Computed properties of NiAu2Zn (P4/mmm)

This crystal was built from NiCu2Zn (P4/mmm) by replacing Cu by Au.

The geometry is from PBEsol (VASP, 500 eV cutoff) under symmetry constraints. Values from the machine-learned potential PET-OMAD-S follow a separate relaxation.

Computing times, on virtual CPUs of a shared Intel Xeon server
Method | k-points | One run
PBEsol (VASP) | 11×11×11 | 59 s on 1 CPU
LAK (VASP) | 11×11×11 | 2.8 min on 2 CPUs
PET-OMAD-S | n/a | under 1 s on 1 CPU
One run is the wall time to compute the 4-atom cell from scratch, at fixed geometry with those k-points, plus any analysis of its bands, orbitals and charges, which differs between methods.

The properties listed below are for a state with no moment on Ni. The thermal expansion is from quasi-harmonic theory to first order, for the perfect crystal. Against 85 measured crystals, PBEsol's mean coefficient was typically 8% off in insulators and 12% in metals, mostly too low, and one time in ten a quarter off or more. The phonons were computed in supercells, with k-meshes of their own and a smearing of 0.3 eV. The learned potential's expansion is only a rough guide: typically 10% off PBEsol's, and at times a third or more. A metal's electrons add a small part, which the learned potential leaves out. The heat capacity is that of harmonic phonons and any free electrons at the static lattice, with the work of expansion. Against 97 measured crystals, PBEsol's heat capacity was typically 1.5% off, and one time in ten 5% or more.

Method | Formation energy (eV/atom) | Volume per atom (Å³) | Mean linear thermal expansion coefficient at 300 K (10⁻⁶/K) | Heat capacity at constant pressure at 300 K (J/(K·mol of atoms))
PBEsol | −0.154 | 14.38 | 14.4 | 25.1
PET-OMAD-S | n/a | 14.31 | 13.5 | 24.8

It has no band gap in PBEsol.

At 0 K, PBEsol finds no imaginary vibration at the zone centre.

{"space_group": "P4/mmm (No. 123)", "abc_angstrom": [3.917, 3.917, 3.749], "angles": [90, 90, 90], "sites": [["Ni", "1a", 0, 0, 0], ["Au", "2e", 0, 0.5, 0.5], ["Zn", "1c", 0.5, 0.5, 0]]}